Crystal record: NbGa12 (Im-3)

NbGa12 was built from WAl12 (Im-3) by replacing Al by Ga, then replacing W by Nb.

Method
GPAW relaxed the cell in PBEsol, with GPAW's PBE PAW data sets, plane waves to 550 eV, Gaussian smearing of 0.1 eV. That geometry also served for the hybrid HSE06 (VASP). A copy was also relaxed with the machine-learned potential PET-OMat-S.

Computing times, on virtual CPUs of a shared Intel Xeon server
Method | k-points | One run
PBEsol (GPAW) | 6×6×6 | 95 s on 2 CPUs
HSE06 (VASP) | 6×6×6 | not given
PET-OMat-S | n/a | under 1 s on 1 CPU
One run is the wall time to compute the 13-atom cell from scratch, at fixed geometry with those k-points, plus any analysis of its bands, orbitals and charges, which differs between methods. HSE06 (VASP) takes its exact exchange from every second k-point along each axis.

PBEsol: This metal's shear constants change too much with the k-mesh or smearing to give. HSE06 tends to make a metal's bands too wide and its moments too large, so a GGA is often nearer to measurement. The density of states is a broadened average over interpolated bands, and can be 20% or more from the value at the Fermi level itself.

Structure
The crystal is cubic (Im-3). Its primitive cell in fractional coordinates:
a, b, c = 6.61, 6.61, 6.61 Å; α, β, γ = 109.47°, 109.47°, 109.47°
Ga 0.1874 0.6866 0.874
Ga 0.8126 0.3134 0.126
Ga 0.8126 0.6866 0.4992
Ga 0.1874 0.3134 0.5008
Ga 0.3134 0.126 0.8126
Ga 0.6866 0.874 0.1874
Ga 0.3134 0.5008 0.1874
Ga 0.6866 0.4992 0.8126
Ga 0.5008 0.1874 0.3134
Ga 0.4992 0.8126 0.6866
Ga 0.126 0.8126 0.3134
Ga 0.874 0.1874 0.6866
Nb 0 0 0

Properties
Formation energy (eV/atom): PBEsol gives −0.109, PET-OMat-S gives −0.047
Volume per atom (Å³): PBEsol gives 17.11, PET-OMat-S gives 17.96
Bulk modulus (GPa): PBEsol gives 78, PET-OMat-S gives 63
Density of states within 0.4 eV of E_F (states/eV per atom): PBEsol gives 0.43, HSE06 gives 0.36
Highest phonon at Γ (cm⁻¹): PBEsol gives 202, PET-OMat-S gives 189

It has no band gap in PBEsol, and the states at the Fermi level are mainly Ga p and Nb d. It has none in HSE06 either.

Stability
At 0 K, PBEsol finds no imaginary vibration at the zone centre.